CsNa2F3 (Immm)

The starting structure is a calculated one, made by putting other elements into a structure from the Materials Project or the Crystallography Open Database and relaxing it with the learned potential PET-OMat.

We optimised the atoms and lattice with plane-wave HSE06 in our DFT code, keeping the symmetry. For comparison we relaxed it with r2SCAN (our DFT code), r2SCAN+SOC (our DFT code) and the machine-learned potential SevenNet-l3i5.

Computing times, on virtual CPUs of a shared AMD EPYC server
Method | k-points | One run
HSE06 (our DFT code) | 7×7×7 | 29 s on 4 CPUs
r2SCAN (our DFT code) | 7×7×7 | 39 s on 1 CPU
r2SCAN+SOC (our DFT code) | 7×7×7 | 54 s on 1 CPU
HSE12s (VASP) | 4×4×4 | not given
SevenNet-l3i5 | n/a | under 1 s on 1 CPU
One run is the wall time to compute the 6-atom cell from scratch, at fixed geometry with those k-points, plus any analysis of its bands, orbitals and charges, which differs between methods.

Property | Method and value
Band gap (eV) | HSE06 gives 7.66, r2SCAN gives 6.54, r2SCAN+SOC gives 6.49
Formation energy (eV/atom) | HSE06 gives −2.754, r2SCAN gives −2.892, r2SCAN+SOC gives −2.893, SevenNet-l3i5 gives −2.712
Volume per atom (Å³) | HSE06 gives 17.76, r2SCAN gives 17.27, r2SCAN+SOC gives 17.27, SevenNet-l3i5 gives 18.33
Bulk modulus (GPa) | SevenNet-l3i5 gives 29
Harmonic-mean electron mass (m_e) | r2SCAN gives 0.523, r2SCAN+SOC gives 0.523
Harmonic-mean hole mass (m_e) | r2SCAN+SOC gives 2.13
Shear modulus (GPa) | SevenNet-l3i5 gives 16
Debye temperature from elasticity (K) | SevenNet-l3i5 gives 264
Highest TO phonon at Γ (cm⁻¹) | SevenNet-l3i5 gives 273

In HSE06 the gap is nearly direct.

At 0 K, PBEsol in our DFT code finds no imaginary vibration at the zone centre.

Orthorhombic, Immm (No. 71), with a = 3.968 Å, b = 4.579 Å, c = 11.729 Å
F 2c (0, 0, 1/2), 4j (1/2, 0, 0.2145)
Na 4i (0, 0, 0.3086)
Cs 2a (0, 0, 0)

Cs has 8 F at 3.03 to 3.20 Å; Na has 5 F at 2.25 to 2.31 Å.